Relaxed structures: ZrTiN2

One point defect at a time was put into ZrTiN2: Ti vacancy; Zr vacancy; N interstitial. The perfect cell has 28 atoms. Its lattice was held, and the atoms relaxed.

A neutral Zr vacancy in ZrTiN2 (R-3m), 28-atom cell, relaxed in PBEsol (Quantum ESPRESSO):
{"group": "R-3", "cell": {"a": 8.218, "c": 15.153}, "sites": [["N", "6c", 0, 0, 0.2455], ["N", "18f", 0.047, 0.2364, 0.422], ["N", "18f", 0.0491, 0.243, 0.9099], ["Ti", "3b", 0, 0, 0.5], ["Ti", "18f", 0.0518, 0.2283, 0.1616], ["Zr", "18f", 0.0537, 0.2478, 0.6685]]}

A neutral N interstitial in ZrTiN2 (R-3m), 28-atom cell, relaxed in PBEsol (Quantum ESPRESSO):
29
Lattice="4.6593 -0.8967 -5.051 -3.1062 -3.5868 -5.051 -1.5531 4.4834 -5.051" pbc="T T T"
N 0.096 -0.032 -11.345
Zr -4.513 0.845 -10.164
Zr -1.482 0.911 -10.103
Zr 0.055 -1.845 -10
Zr 1.615 0.943 -10.027
N 1.621 -0.851 -8.707
N -1.543 -0.839 -8.725
N -2.982 1.828 -8.711
N 0.041 1.804 -8.723
N 3.191 1.814 -8.718
N 0.719 -3.563 -8.636
Ti 1.604 2.772 -7.6
Ti -1.68 -2.502 -7.465
Ti 0.026 -0.002 -7.544
Ti -3.072 0.056 -7.518
Ti 3.137 0.062 -7.507
Ti -1.457 2.712 -7.542
Ti 1.805 -2.561 -7.434
N -0.021 -1.827 -6.459
N -1.512 0.929 -6.359
N 1.593 0.965 -6.391
N 0.11 3.573 -6.389
N -3.125 -1.728 -6.311
N 3.245 -1.74 -6.324
Zr 1.498 -0.935 -5.145
Zr -1.509 -0.87 -5.014
Zr 0.058 1.79 -5.025
N -0.005 0.034 -3.665
N 2.485 0.049 -3.643
